Relaxed structures: VNbO4

Biaxial strain was applied to VNbO4 in the (001) plane. Positive strain is tensile. Indices refer to the conventional cell of the ordered crystal (Cmmm). On the tetragonal axes of the simpler crystal in which V and Nb aren't told apart, (001) is of the type {001}. The atoms and the rest of the lattice relaxed, so that the only stress is the imposed one.

VNbO4 (Cmmm), +1.5% biaxial strain in the (001) plane, spin-polarized, relaxed in PBEsol (VASP):
{"group": "Cmmm", "cell": {"a": 6.667, "b": 6.76, "c": 2.915}, "sites": [["Nb", "2c", 0, 0.5, 0.5], ["O", "4h", 0.1973, 0, 0.5], ["O", "4i", 0, 0.2954, 0], ["V", "2a", 0, 0, 0]]}

VNbO4 (Cmmm), +1.5% biaxial strain in the (001) plane, other dimensions held, spin-polarized, relaxed in PBEsol (VASP):
{"group": "Cmmm", "cell": {"a": 6.667, "b": 6.76, "c": 2.954}, "sites": [["Nb", "2c", 0, 0.5, 0.5], ["O", "4h", 0.197, 0, 0.5], ["O", "4i", 0, 0.298, 0], ["V", "2a", 0, 0, 0]]}
